Relaxed structures: VSnO4

One point defect at a time was put into VSnO4: O vacancy (next to 1 Sn and 2 V); Sn vacancy; V vacancy. The perfect cell has 24 atoms. Its lattice was held, and the atoms relaxed.

A neutral O vacancy (next to 1 Sn and 2 V) in VSnO4 (Cmmm), 24-atom cell, spin-polarized, relaxed in PBEsol (VASP):
{"group": "Imm2", "cell": {"a": 6.498, "b": 12.401, "c": 6.53}, "sites": [["O", "2a", 0, 0, 0.3137], ["O", "2a", 0, 0, 0.6909], ["O", "2b", 0, 0.5, 0.6332], ["O", "4d", 0, 0.2399, 0.3215], ["O", "4d", 0, 0.2459, 0.6953], ["O", "8e", 0.1991, 0.3795, 0.0121], ["O", "8e", 0.2096, 0.126, 0.9918], ["Sn", "2a", 0, 0, 0.0022], ["Sn", "2b", 0, 0.5, 0.9422], ["Sn", "4d", 0, 0.2507, 0.0122], ["V", "4d", 0, 0.1192, 0.5052], ["V", "4d", 0, 0.3561, 0.5173]]}

A neutral Sn vacancy in VSnO4 (Cmmm), 24-atom cell, spin-polarized, relaxed in PBEsol (VASP):
23
Lattice="4.5947 -4.5947 0 -4.6173 -4.6173 0 -0.0113 -4.606 -6.2004" pbc="T T T"
Sn -0.053 -9.225 -6.157
O -1.485 -10.657 -6.055
O -1.281 -5.858 -6.006
V 2.245 -6.927 -4.921
V -2.129 -6.706 -4.937
O 0.915 -10.149 -4.602
O -0.977 -8.257 -4.602
O 3.438 -8.106 -4.453
O 1.066 -5.734 -4.453
O -1.544 -6.121 -3.254
Sn -0.12 -4.697 -3.182
O -3.303 -7.88 -2.979
O 1.386 -7.786 -2.958
Sn -0.073 -9.245 -2.913
O 3.13 -6.042 -2.764
V -2.471 -7.048 -1.784
V 2.155 -7.016 -1.653
O -1.014 -8.007 -1.614
O -3.43 -5.591 -1.614
O 0.848 -5.609 -1.522
O -1.032 -3.73 -1.522
O 1.406 -3.171 -0.079
O 1.582 -7.59 -0.022
